Computed properties of W2ReS3Se3 (Cm)

This crystal was modelled from Mo2ReS3Se3 (Cm; itself made from MoS2 by substitution) by replacing Mo by W.

Method
We optimised the atoms and lattice with plane-wave r2SCAN+D3(BJ) in our DFT code, keeping the symmetry. We then ran the hybrid HSE06+D3(BJ) (our DFT code) on the result. For comparison we relaxed it with rVV10 (our DFT code).

Computing times, on virtual CPUs of a shared AMD EPYC server
Method | k-points | One run
r2SCAN+D3(BJ) (our DFT code) | 10×10×10 | 4.3 min on 2 CPUs
r2SCAN+D3(BJ) (VASP) | 10×10×10 | not given
rVV10 (our DFT code) | 10×10×10 | 2.8 min on 2 CPUs
r2SCAN+D3(BJ)+SOC (our DFT code) | 10×10×10 | 2.8 min on 8 CPUs
HSE06+D3(BJ) (our DFT code) | 10×10×10 | 2.5 min on 16 CPUs
One run is the wall time to compute the 9-atom cell from scratch, at fixed geometry with those k-points, plus any analysis of its bands, orbitals and charges, which differs between methods.

The formation energy's elemental references include the S8 molecule. HSE06+D3(BJ) tends to make a metal's bands too wide and its moments too large, so a GGA is often nearer to measurement. The density of states is a broadened average over interpolated bands, and can be 20% or more from the value at the Fermi level itself.

Properties
Method | Formation energy (eV/atom) | Volume per atom (Å³) | Density of states at E_F (states/eV per atom)
r2SCAN+D3(BJ) | −0.624 | 19.24 | 0.48
HSE06+D3(BJ) | n/a | n/a | 0.31
rVV10 | −0.510 | 19.93 | 0.55

It has no band gap in r2SCAN+D3(BJ), and the states at the Fermi level are mainly Re d and W d. It has none in HSE06+D3(BJ) either.

Structure
The crystal is monoclinic (Cm). Its primitive cell in extended XYZ format, in Å:
9
Lattice="0 -3.2357 0 -6.4305 1.6178 -0.0283 -1.1763 1.6178 -8.3292" pbc="T T T"
S -2.237 -1.618 -4.436
S -5.551 0 -4.874
S -2.501 0 -7.18
Se -1.931 0 -1.604
Se -5.077 -1.618 -2.132
Se -5.822 1.618 -7.631
W -0.438 -1.618 -2.852
W -0.785 0 -5.474
Re -0.008 0 -0.001